Relaxed structures: Ti3Ta3Al2C4

Shear strain was applied to Ti3Ta3Al2C4 between [1-100] and [0001]. The strain is the decrease of the right angle between them, in hundredths of a radian. Only the atoms relaxed in the strained cells.

Ti3Ta3Al2C4 (P-3m1), +1.5% shear strain between [1-100] and [0001], relaxed in PBEsol:
{"group": "C2/m", "cell": {"a": 5.329, "b": 3.077, "c": 18.614, "beta": 90.86}, "sites": [["Al", "4i", 0.0001, 0, 0.2515], ["C", "4i", 0.165, 0.5, 0.4285], ["C", "4i", 0.1673, 0.5, 0.0678], ["Ta", "2c", 0, 0, 0.5], ["Ta", "4i", 0.1644, 0.5, 0.8685], ["Ti", "2a", 0, 0, 0], ["Ti", "4i", 0.1694, 0.5, 0.6296]]}

Ti3Ta3Al2C4 (P-3m1), +3% shear strain between [1-100] and [0001], relaxed in PBEsol:
{"group": "C2/m", "cell": {"a": 5.33, "b": 3.077, "c": 18.615, "beta": 91.72}, "sites": [["Al", "4i", 0.0006, 0, 0.7485], ["C", "4i", 0.1633, 0.5, 0.4285], ["C", "4i", 0.1679, 0.5, 0.0678], ["Ta", "2c", 0, 0, 0.5], ["Ta", "4i", 0.1623, 0.5, 0.8685], ["Ti", "2a", 0, 0, 0], ["Ti", "4i", 0.1723, 0.5, 0.6296]]}

Ti3Ta3Al2C4 (P-3m1), +4.5% shear strain between [1-100] and [0001], relaxed in PBEsol:
{"group": "C2/m", "cell": {"a": 5.331, "b": 3.077, "c": 18.618, "beta": 92.58}, "sites": [["Al", "4i", 0.0022, 0, 0.7484], ["C", "4i", 0.1615, 0.5, 0.4286], ["C", "4i", 0.1684, 0.5, 0.0678], ["Ta", "2c", 0, 0, 0.5], ["Ta", "4i", 0.1601, 0.5, 0.8685], ["Ti", "2a", 0, 0, 0], ["Ti", "4i", 0.1754, 0.5, 0.6295]]}
